RbK2NaBr4 (P2/m)

RbK2NaBr4 was built from RbK2NaI4 (P2/m) by replacing I by Br.

Method
Structure relaxed by r2SCAN in our DFT code. Also run on that structure: G0W0@r2SCAN (VASP). Relaxed separately: PBEsol (our DFT code).

Computing times, on virtual CPUs of a shared AMD EPYC server
Method | k-points | One run
r2SCAN (our DFT code) | 3×5×3 | 30 s on 1 CPU
PBEsol (our DFT code) | 3×5×3 | 25 s on 1 CPU
rSCAN (VASP) | 3×5×3 | not given
TM (VASP) | 3×5×3 | not given
HSE06 (our DFT code) | 2×4×2 | 65 s on 1 CPU
HSE12s (VASP) | 2×4×2 | not given
G0W0@r2SCAN (VASP) | 2×3×2 | not given
QSGW (VASP) | 1×2×1 | not given
G0W0+BSE (VASP) | 3×5×3 | not given
One run is the wall time to compute the 8-atom cell from scratch, at fixed geometry with those k-points, plus any analysis of its bands, orbitals and charges, which differs between methods. Semilocal runs correct the energies, forces and stresses of HSE06 (our DFT code) and HSE12s (VASP) for a coarse k-mesh, and a single run's time leaves them out. The time of a method with +BSE in its name includes its semilocal bands and screening, but not the run whose gap it borrows.

The G0W0@r2SCAN gap is rough, as its basis and k-mesh aren't fully converged. The formation energy's elemental references include the Br2 molecule.

Structure
The crystal is monoclinic (P2/m). Its primitive cell in extended XYZ format, in Å:
8
Lattice="8.0054 0 -0.0037 0 4.6283 0 -2.6616 0 7.6025" pbc="T T T"
Na -1.331 2.314 3.801
K 4.003 2.314 -0.002
K 2.672 0 3.799
Rb 0 0 0
Br -0.036 0 5.55
Br 5.38 0 2.049
Br 1.273 2.314 2.044
Br 4.07 2.314 5.555

Properties
Property | Method and value
Band gap (eV) | r2SCAN gives 4.82, G0W0@r2SCAN gives 7.04, PBEsol gives 4.08
Formation energy (eV/atom) | r2SCAN gives −2.004, PBEsol gives −1.785
Volume per atom (Å³) | r2SCAN gives 35.20, PBEsol gives 34.26
Mean static permittivity | r2SCAN gives 6.7, PBEsol gives 7.2
Bulk modulus (GPa) | PBEsol gives 16
Harmonic-mean electron mass (m_e) | r2SCAN gives 0.382, PBEsol gives 0.362

In r2SCAN the gap is direct; the valence edge is mainly Br p. QSGW tends to overestimate gaps. The self-consistent QSGW in the program VASP gives a band gap of 7.71 eV. Excitons were added by the Bethe-Salpeter equation (G0W0+BSE, in VASP), on PBEsol bands moved rigidly to the gap of G0W0@r2SCAN. The equation's k-mesh and limited bands can put its refractive index 5% off, or 10% near the absorption edge. Too narrow a borrowed gap puts the excitons too low by as much, and an index too high. In G0W0+BSE, the mean refractive index at 589 nm is 1.68.

Stability
At 0 K, r2SCAN finds no imaginary vibration at the zone centre.